Relaxed structures: NbTi2Si2C5

In NbTi2Si2C5, every Nb atom was replaced by V or Ta. Each began in the structure of NbTi2Si2C5, and the atoms and the lattice relaxed within its symmetry.

NbTi2Si2C5 (P3m1), relaxed in PBEsol (our DFT code):
{"group": "P3m1", "cell": {"a": 3.222, "c": 13.406}, "sites": [["C", "1a", 0, 0, 0.5525], ["C", "1a", 0, 0, 0.9388], ["C", "1b", "1/3", "2/3", 0.1569], ["C", "1b", "1/3", "2/3", 0.7612], ["C", "1c", "2/3", "1/3", 0.3423], ["Nb", "1b", "1/3", "2/3", 0.0003], ["Si", "1a", 0, 0, 0.7948], ["Si", "1c", "2/3", "1/3", 0.2027], ["Ti", "1a", 0, 0, 0.3997], ["Ti", "1b", "1/3", "2/3", 0.6009]]}

NbTi2Si2C5 (P3m1), relaxed in SOGGA11 (VASP):
{"group": "P3m1", "cell": {"a": 3.239, "c": 13.444}, "sites": [["C", "1a", 0, 0, 0.5525], ["C", "1a", 0, 0, 0.9401], ["C", "1b", "1/3", "2/3", 0.1552], ["C", "1b", "1/3", "2/3", 0.7648], ["C", "1c", "2/3", "1/3", 0.3397], ["Nb", "1b", "1/3", "2/3", 0.9988], ["Si", "1a", 0, 0, 0.7973], ["Si", "1c", "2/3", "1/3", 0.2014], ["Ti", "1a", 0, 0, 0.398], ["Ti", "1b", "1/3", "2/3", 0.6023]]}

NbTi2Si2C5 (P3m1), relaxed in AM05 (VASP):
{"group": "P3m1", "cell": {"a": 3.221, "c": 13.394}, "sites": [["C", "1a", 0, 0, 0.5525], ["C", "1a", 0, 0, 0.9389], ["C", "1b", "1/3", "2/3", 0.1567], ["C", "1b", "1/3", "2/3", 0.7613], ["C", "1c", "2/3", "1/3", 0.3422], ["Nb", "1b", "1/3", "2/3", 0.0003], ["Si", "1a", 0, 0, 0.7949], ["Si", "1c", "2/3", "1/3", 0.2024], ["Ti", "1a", 0, 0, 0.3996], ["Ti", "1b", "1/3", "2/3", 0.6011]]}

NbTi2Si2C5 (P3m1), relaxed in HSE06 (our DFT code):
{"group": "P3m1", "cell": {"a": 3.232, "c": 13.386}, "sites": [["C", "1a", 0, 0, 0.5526], ["C", "1a", 0, 0, 0.9402], ["C", "1b", "1/3", "2/3", 0.1566], ["C", "1b", "1/3", "2/3", 0.7614], ["C", "1c", "2/3", "1/3", 0.3422], ["Nb", "1b", "1/3", "2/3", 0.9994], ["Si", "1a", 0, 0, 0.7961], ["Si", "1c", "2/3", "1/3", 0.2023], ["Ti", "1a", 0, 0, 0.3984], ["Ti", "1b", "1/3", "2/3", 0.6008]]}

NbTi2Si2C5 (P3m1), relaxed in WC (SIESTA):
{"group": "P3m1", "cell": {"a": 3.239, "c": 13.476}, "sites": [["C", "1a", 0, 0, 0.5523], ["C", "1a", 0, 0, 0.9386], ["C", "1b", "1/3", "2/3", 0.1571], ["C", "1b", "1/3", "2/3", 0.7598], ["C", "1c", "2/3", "1/3", 0.3435], ["Nb", "1b", "1/3", "2/3", 0.0005], ["Si", "1a", 0, 0, 0.7945], ["Si", "1c", "2/3", "1/3", 0.2031], ["Ti", "1a", 0, 0, 0.4], ["Ti", "1b", "1/3", "2/3", 0.6005]]}

VTi2Si2C5 (P3m1), spin-polarized, relaxed in SOGGA11 (VASP):
{"group": "P3m1", "cell": {"a": 3.195, "c": 13.249}, "sites": [["C", "1a", 0, 0, 0.5515], ["C", "1a", 0, 0, 0.9503], ["C", "1b", "1/3", "2/3", 0.1474], ["C", "1b", "1/3", "2/3", 0.7702], ["C", "1c", "2/3", "1/3", 0.3334], ["Si", "1a", 0, 0, 0.8059], ["Si", "1c", "2/3", "1/3", 0.1928], ["Ti", "1a", 0, 0, 0.3949], ["Ti", "1b", "1/3", "2/3", 0.6056], ["V", "1b", "1/3", "2/3", 0.9981]]}

VTi2Si2C5 (P3m1), spin-polarized, relaxed in AM05 (VASP):
{"group": "P3m1", "cell": {"a": 3.178, "c": 13.139}, "sites": [["C", "1a", 0, 0, 0.5518], ["C", "1a", 0, 0, 0.9514], ["C", "1b", "1/3", "2/3", 0.1465], ["C", "1b", "1/3", "2/3", 0.7684], ["C", "1c", "2/3", "1/3", 0.335], ["Si", "1a", 0, 0, 0.8047], ["Si", "1c", "2/3", "1/3", 0.1929], ["Ti", "1a", 0, 0, 0.3962], ["Ti", "1b", "1/3", "2/3", 0.6048], ["V", "1b", "1/3", "2/3", 0.9983]]}

VTi2Si2C5 (P3m1), spin-polarized, relaxed in HSE06 (our DFT code):
{"group": "P3m1", "cell": {"a": 3.18, "c": 13.184}, "sites": [["C", "1a", 0, 0, 0.5512], ["C", "1a", 0, 0, 0.9518], ["C", "1b", "1/3", "2/3", 0.1468], ["C", "1b", "1/3", "2/3", 0.7681], ["C", "1c", "2/3", "1/3", 0.3348], ["Si", "1a", 0, 0, 0.8054], ["Si", "1c", "2/3", "1/3", 0.1932], ["Ti", "1a", 0, 0, 0.3957], ["Ti", "1b", "1/3", "2/3", 0.6046], ["V", "1b", "1/3", "2/3", 0.9984]]}

TaTi2Si2C5 (P3m1), relaxed in PBEsol (our DFT code):
{"group": "P3m1", "cell": {"a": 3.227, "c": 13.38}, "sites": [["C", "1a", 0, 0, 0.5528], ["C", "1a", 0, 0, 0.9396], ["C", "1b", "1/3", "2/3", 0.1563], ["C", "1b", "1/3", "2/3", 0.7616], ["C", "1c", "2/3", "1/3", 0.3424], ["Si", "1a", 0, 0, 0.7946], ["Si", "1c", "2/3", "1/3", 0.2026], ["Ta", "1b", "1/3", "2/3", 0.9999], ["Ti", "1a", 0, 0, 0.3997], ["Ti", "1b", "1/3", "2/3", 0.6006]]}

TaTi2Si2C5 (P3m1), relaxed in SOGGA11 (VASP):
{"group": "P3m1", "cell": {"a": 3.25, "c": 13.449}, "sites": [["C", "1a", 0, 0, 0.5529], ["C", "1a", 0, 0, 0.9394], ["C", "1b", "1/3", "2/3", 0.1559], ["C", "1b", "1/3", "2/3", 0.7641], ["C", "1c", "2/3", "1/3", 0.3407], ["Si", "1a", 0, 0, 0.7962], ["Si", "1c", "2/3", "1/3", 0.2023], ["Ta", "1b", "1/3", "2/3", 0.9986], ["Ti", "1a", 0, 0, 0.3984], ["Ti", "1b", "1/3", "2/3", 0.6016]]}

TaTi2Si2C5 (P3m1), relaxed in AM05 (VASP):
{"group": "P3m1", "cell": {"a": 3.225, "c": 13.377}, "sites": [["C", "1a", 0, 0, 0.5528], ["C", "1a", 0, 0, 0.9395], ["C", "1b", "1/3", "2/3", 0.1564], ["C", "1b", "1/3", "2/3", 0.7615], ["C", "1c", "2/3", "1/3", 0.3423], ["Si", "1a", 0, 0, 0.7946], ["Si", "1c", "2/3", "1/3", 0.2025], ["Ta", "1b", "1/3", "2/3", 0.0001], ["Ti", "1a", 0, 0, 0.3997], ["Ti", "1b", "1/3", "2/3", 0.6007]]}

TaTi2Si2C5 (P3m1), relaxed in HSE06 (our DFT code):
{"group": "P3m1", "cell": {"a": 3.235, "c": 13.38}, "sites": [["C", "1a", 0, 0, 0.5528], ["C", "1a", 0, 0, 0.9404], ["C", "1b", "1/3", "2/3", 0.1563], ["C", "1b", "1/3", "2/3", 0.7616], ["C", "1c", "2/3", "1/3", 0.3423], ["Si", "1a", 0, 0, 0.7957], ["Si", "1c", "2/3", "1/3", 0.2025], ["Ta", "1b", "1/3", "2/3", 0.9993], ["Ti", "1a", 0, 0, 0.3986], ["Ti", "1b", "1/3", "2/3", 0.6004]]}

TaTi2Si2C5 (P3m1), relaxed in WC (SIESTA):
{"group": "P3m1", "cell": {"a": 3.243, "c": 13.433}, "sites": [["C", "1a", 0, 0, 0.5528], ["C", "1a", 0, 0, 0.94], ["C", "1b", "1/3", "2/3", 0.156], ["C", "1b", "1/3", "2/3", 0.7605], ["C", "1c", "2/3", "1/3", 0.3433], ["Si", "1a", 0, 0, 0.7946], ["Si", "1c", "2/3", "1/3", 0.2028], ["Ta", "1b", "1/3", "2/3", 0.9999], ["Ti", "1a", 0, 0, 0.3999], ["Ti", "1b", "1/3", "2/3", 0.6002]]}

VTi2Si2C5 (P3m1), held on the lattice of NbTi2Si2C5, spin-polarized, relaxed in r2SCAN (our DFT code):
{"group": "P3m1", "cell": {"a": 3.238, "c": 13.468}, "sites": [["C", "1a", 0, 0, 0.5508], ["C", "1a", 0, 0, 0.9501], ["C", "1b", "1/3", "2/3", 0.1483], ["C", "1b", "1/3", "2/3", 0.7667], ["C", "1c", "2/3", "1/3", 0.3353], ["Si", "1a", 0, 0, 0.8061], ["Si", "1c", "2/3", "1/3", 0.194], ["Ti", "1a", 0, 0, 0.3952], ["Ti", "1b", "1/3", "2/3", 0.6045], ["V", "1b", "1/3", "2/3", 0.999]]}

VTi2Si2C5 (P3m1), held on the lattice of NbTi2Si2C5, spin-polarized, relaxed in PBEsol (our DFT code):
{"group": "P3m1", "cell": {"a": 3.222, "c": 13.406}, "sites": [["C", "1a", 0, 0, 0.551], ["C", "1a", 0, 0, 0.9516], ["C", "1b", "1/3", "2/3", 0.1468], ["C", "1b", "1/3", "2/3", 0.7677], ["C", "1c", "2/3", "1/3", 0.3351], ["Si", "1a", 0, 0, 0.8054], ["Si", "1c", "2/3", "1/3", 0.1936], ["Ti", "1a", 0, 0, 0.3958], ["Ti", "1b", "1/3", "2/3", 0.604], ["V", "1b", "1/3", "2/3", 0.999]]}

VTi2Si2C5 (P3m1), held on the lattice of NbTi2Si2C5, spin-polarized, relaxed in SOGGA11 (VASP):
{"group": "P3m1", "cell": {"a": 3.239, "c": 13.444}, "sites": [["C", "1a", 0, 0, 0.5513], ["C", "1a", 0, 0, 0.9504], ["C", "1b", "1/3", "2/3", 0.1475], ["C", "1b", "1/3", "2/3", 0.77], ["C", "1c", "2/3", "1/3", 0.3335], ["Si", "1a", 0, 0, 0.8065], ["Si", "1c", "2/3", "1/3", 0.1931], ["Ti", "1a", 0, 0, 0.3944], ["Ti", "1b", "1/3", "2/3", 0.605], ["V", "1b", "1/3", "2/3", 0.9983]]}

VTi2Si2C5 (P3m1), held on the lattice of NbTi2Si2C5, spin-polarized, relaxed in AM05 (VASP):
{"group": "P3m1", "cell": {"a": 3.221, "c": 13.394}, "sites": [["C", "1a", 0, 0, 0.5511], ["C", "1a", 0, 0, 0.9516], ["C", "1b", "1/3", "2/3", 0.1468], ["C", "1b", "1/3", "2/3", 0.7679], ["C", "1c", "2/3", "1/3", 0.335], ["Si", "1a", 0, 0, 0.8054], ["Si", "1c", "2/3", "1/3", 0.1935], ["Ti", "1a", 0, 0, 0.3957], ["Ti", "1b", "1/3", "2/3", 0.604], ["V", "1b", "1/3", "2/3", 0.999]]}

VTi2Si2C5 (P3m1), held on the lattice of NbTi2Si2C5, spin-polarized, relaxed in HSE06 (our DFT code):
{"group": "P3m1", "cell": {"a": 3.232, "c": 13.386}, "sites": [["C", "1a", 0, 0, 0.5517], ["C", "1a", 0, 0, 0.9485], ["C", "1b", "1/3", "2/3", 0.1495], ["C", "1b", "1/3", "2/3", 0.7643], ["C", "1c", "2/3", "1/3", 0.3375], ["Si", "1a", 0, 0, 0.8052], ["Si", "1c", "2/3", "1/3", 0.1942], ["Ti", "1a", 0, 0, 0.3955], ["Ti", "1b", "1/3", "2/3", 0.6048], ["V", "1b", "1/3", "2/3", 0.9988]]}
